Relaxed structures: Mg2ZnO3

Biaxial strain was applied to Mg2ZnO3 in the (001) plane. Positive strain is tensile. Indices refer to the conventional cell of the ordered crystal (Cc). On the cubic axes of the simpler crystal in which Mg and Zn aren't told apart, (001) is of the type {111}. The atoms and the rest of the lattice relaxed, so that the only stress is the imposed one.

Mg2ZnO3 (Cc), relaxed in r2SCAN:
{"group": "Cc", "cell": {"a": 5.581, "b": 9.655, "c": 5.591, "beta": 109.63}, "sites": [["Mg", "4a", 0.0004, 0.0829, 0.9999], ["Mg", "4a", 0.0029, 0.251, 0.5003], ["O", "4a", 0.3755, 0.0837, 0.125], ["O", "4a", 0.3767, 0.2515, 0.6271], ["O", "4a", 0.3803, 0.4159, 0.1264], ["Zn", "4a", 0.0035, 0.416, 0.0024]]}

Mg2ZnO3 (Cc), relaxed in PBEsol:
{"group": "Cc", "cell": {"a": 5.588, "b": 9.662, "c": 5.601, "beta": 109.68}, "sites": [["Mg", "4a", 0.4971, 0.2485, 0.9997], ["Mg", "4a", 0.4999, 0.4173, 0.5002], ["O", "4a", 0.1205, 0.0844, 0.374], ["O", "4a", 0.1229, 0.2488, 0.8732], ["O", "4a", 0.124, 0.4171, 0.3741], ["Zn", "4a", 0.4964, 0.0842, 0.4976]]}

Mg2ZnO3 (Cc), -2.4% biaxial strain in the (001) plane, relaxed in r2SCAN:
{"group": "Cc", "cell": {"a": 5.447, "b": 9.423, "c": 5.656, "beta": 108.92}, "sites": [["Mg", "4a", 0.0015, 0.2507, 0.4965], ["Mg", "4a", 0.4992, 0.4172, 0.4962], ["O", "4a", 0.3768, 0.0838, 0.129], ["O", "4a", 0.3778, 0.2518, 0.6311], ["O", "4a", 0.3819, 0.4159, 0.1306], ["Zn", "4a", 0.0019, 0.4157, 0.9978]]}

Mg2ZnO3 (Cc), -2.4% biaxial strain in the (001) plane, relaxed in PBEsol:
{"group": "Cc", "cell": {"a": 5.454, "b": 9.43, "c": 5.669, "beta": 108.97}, "sites": [["Mg", "4a", 0.0013, 0.2513, 0.4962], ["Mg", "4a", 0.499, 0.4174, 0.4958], ["O", "4a", 0.3775, 0.0831, 0.1302], ["O", "4a", 0.3781, 0.2516, 0.6308], ["O", "4a", 0.3813, 0.4156, 0.1302], ["Zn", "4a", 0.002, 0.4155, 0.9979]]}

Mg2ZnO3 (Cc), -1.2% biaxial strain in the (001) plane, relaxed in r2SCAN:
{"group": "Cc", "cell": {"a": 5.514, "b": 9.539, "c": 5.624, "beta": 109.27}, "sites": [["Mg", "4a", 0.0021, 0.2509, 0.4984], ["Mg", "4a", 0.4998, 0.4171, 0.4981], ["O", "4a", 0.3761, 0.0838, 0.127], ["O", "4a", 0.3772, 0.2517, 0.629], ["O", "4a", 0.3811, 0.4159, 0.1285], ["Zn", "4a", 0.0027, 0.4159, 0.0002]]}

Mg2ZnO3 (Cc), -1.2% biaxial strain in the (001) plane, relaxed in PBEsol:
{"group": "Cc", "cell": {"a": 5.521, "b": 9.546, "c": 5.635, "beta": 109.32}, "sites": [["Mg", "4a", 0.0004, 0.0827, 0.0022], ["Mg", "4a", 0.498, 0.2486, 0.0018], ["O", "4a", 0.1196, 0.0844, 0.372], ["O", "4a", 0.1224, 0.2486, 0.8712], ["O", "4a", 0.1232, 0.417, 0.3719], ["Zn", "4a", 0.4972, 0.0843, 0.4997]]}

Mg2ZnO3 (Cc), +1.2% biaxial strain in the (001) plane, relaxed in r2SCAN:
{"group": "Cc", "cell": {"a": 5.648, "b": 9.771, "c": 5.559, "beta": 109.99}, "sites": [["Mg", "4a", 0.0009, 0.0829, 0.0018], ["Mg", "4a", 0.0036, 0.2511, 0.5022], ["O", "4a", 0.3748, 0.0836, 0.1231], ["O", "4a", 0.3763, 0.2513, 0.6252], ["O", "4a", 0.3794, 0.4158, 0.1244], ["Zn", "4a", 0.0042, 0.4162, 0.0044]]}

Mg2ZnO3 (Cc), +1.2% biaxial strain in the (001) plane, relaxed in PBEsol:
{"group": "Cc", "cell": {"a": 5.655, "b": 9.778, "c": 5.567, "beta": 110.05}, "sites": [["Mg", "4a", 0.4963, 0.2484, 0.9977], ["Mg", "4a", 0.4994, 0.4172, 0.4982], ["O", "4a", 0.1215, 0.0845, 0.3761], ["O", "4a", 0.1233, 0.2491, 0.875], ["O", "4a", 0.1247, 0.4172, 0.3762], ["Zn", "4a", 0.4957, 0.084, 0.4956]]}

Mg2ZnO3 (Cc), +2.4% biaxial strain in the (001) plane, relaxed in r2SCAN:
{"group": "Cc", "cell": {"a": 5.715, "b": 9.887, "c": 5.528, "beta": 110.35}, "sites": [["Mg", "4a", 0.4956, 0.2488, 0.9958], ["Mg", "4a", 0.4987, 0.417, 0.4963], ["O", "4a", 0.1215, 0.0842, 0.3774], ["O", "4a", 0.1241, 0.2489, 0.8766], ["O", "4a", 0.1258, 0.4165, 0.3788], ["Zn", "4a", 0.4951, 0.0837, 0.4938]]}

Mg2ZnO3 (Cc), +2.4% biaxial strain in the (001) plane, relaxed in PBEsol:
{"group": "Cc", "cell": {"a": 5.722, "b": 9.894, "c": 5.535, "beta": 110.41}, "sites": [["Mg", "4a", 0.0011, 0.0829, 0.0038], ["Mg", "4a", 0.0046, 0.2517, 0.5044], ["O", "4a", 0.3746, 0.0827, 0.1217], ["O", "4a", 0.3763, 0.2507, 0.6232], ["O", "4a", 0.3776, 0.4155, 0.122], ["Zn", "4a", 0.0049, 0.4162, 0.0062]]}

Mg2ZnO3 (Cc), +2.4% biaxial strain in the (001) plane, other dimensions held, relaxed in r2SCAN:
{"group": "Cc", "cell": {"a": 5.715, "b": 9.887, "c": 5.606, "beta": 110.06}, "sites": [["Mg", "4a", 0.0009, 0.083, 0.0021], ["Mg", "4a", 0.0038, 0.2511, 0.5024], ["O", "4a", 0.375, 0.0835, 0.1231], ["O", "4a", 0.3763, 0.2511, 0.6249], ["O", "4a", 0.379, 0.4159, 0.1242], ["Zn", "4a", 0.0043, 0.4163, 0.0046]]}

Mg2ZnO3 (Cc), +2.4% biaxial strain in the (001) plane, other dimensions held, relaxed in PBEsol:
{"group": "Cc", "cell": {"a": 5.722, "b": 9.894, "c": 5.617, "beta": 110.12}, "sites": [["Mg", "4a", 0.4961, 0.2484, 0.9975], ["Mg", "4a", 0.4994, 0.4171, 0.498], ["O", "4a", 0.1219, 0.0844, 0.3763], ["O", "4a", 0.1232, 0.2494, 0.8753], ["O", "4a", 0.1245, 0.4173, 0.3762], ["Zn", "4a", 0.4957, 0.0838, 0.4955]]}
